Relaxed structures: AgSbO3

In AgSbO3, every Ag atom was replaced by Na, K or Tl. Each began in the structure of AgSbO3, and the atoms and the lattice relaxed within its symmetry.

AgSbO3 (R-3), unstable to distortion according to a learned potential, relaxed in PBE (VASP):
{"group": "R-3", "cell": {"a": 5.419, "c": 16.98}, "sites": [["Ag", "6c", 0, 0, 0.363], ["O", "18f", 0.0068, 0.3883, 0.433], ["Sb", "6c", 0, 0, 0.1631]]}

KSbO3 (R-3), relaxed in PBE (VASP):
{"group": "R-3", "cell": {"a": 5.476, "c": 18.6}, "sites": [["K", "6c", 0, 0, 0.3606], ["O", "18f", 0.005, 0.4022, 0.4376], ["Sb", "6c", 0, 0, 0.1641]]}

TlSbO3 (R-3), relaxed in PBE (VASP):
{"group": "R-3", "cell": {"a": 5.406, "c": 24.0}, "sites": [["O", "18f", 0, 0.3829, 0.4529], ["Sb", "6c", 0, 0, 0.1666], ["Tl", "6c", 0, 0, 0.3894]]}

NaSbO3 (R-3), held on the lattice of AgSbO3, relaxed in PBE (VASP):
{"group": "R-3", "cell": {"a": 5.419, "c": 16.98}, "sites": [["Na", "6c", 0, 0, 0.3654], ["O", "18f", 0.0083, 0.3899, 0.4325], ["Sb", "6c", 0, 0, 0.1625]]}
